Relaxed structures: Ga2AlAs3

The amount of Zn in strained Ga2AlAs3 was varied, by putting it in place of one Ga atom (site 2 of 2) in cells of 24 and 12 atoms. In each cell the atoms and the lattice normal to the strained plane relaxed.

Zn substituting for Ga (site 2 of 2) in Ga2AlAs3 (Cm), under -1.6% of biaxial strain in the (10-10) plane ({211} on the underlying cubic axes), 12.5% Zn, relaxed in PBE (GPAW):
24
Lattice="-8.0128 0 0 -4.0064 -0.0454 7.1224 4.0064 9.808 -0.0629" pbc="T T T"
As -4.006 2.468 -0.01
As 0 2.476 0.022
Al -1.99 6.518 1.146
Al 1.99 6.518 1.146
As -2.011 8.984 1.135
As 2.011 8.984 1.135
Zn 0 3.275 2.34
As -4.006 5.721 2.341
As 0 5.723 2.339
Ga -4.006 3.236 2.371
As -6.043 2.441 3.538
As -1.97 2.441 3.538
Ga -6 -0.015 3.562
Ga -2.012 -0.015 3.562
Al -4.006 6.486 4.701
Al 0 6.476 4.684
As 0 8.94 4.704
As -4.006 8.951 4.696
Ga -5.983 3.208 5.893
Ga -2.03 3.208 5.893
As -6.012 5.696 5.907
As -2.001 5.696 5.907
Ga -4.006 -0.025 7.11
Ga -4.006 9.761 7.056

Zn substituting for Ga (site 2 of 2) in Ga2AlAs3 (Cm), under -1.6% of biaxial strain in the (10-10) plane ({211} on the underlying cubic axes), 25% Zn, relaxed in PBE (GPAW):
12
Lattice="-4.0064 0 0 2.0032 -0.0133 3.5557 0 19.6158 -0.0737" pbc="T T T"
As 0 2.452 0.001
As 0 12.278 -0.035
Al -2.003 16.299 1.112
As -2.003 18.778 1.12
Al -2.003 6.53 1.157
As -2.003 8.984 1.164
Zn 0 13.075 2.304
As 0 15.529 2.317
Ga 0 3.26 2.351
As 0 5.735 2.36
Ga -2.003 9.828 3.517
Ga -2.003 19.58 3.47
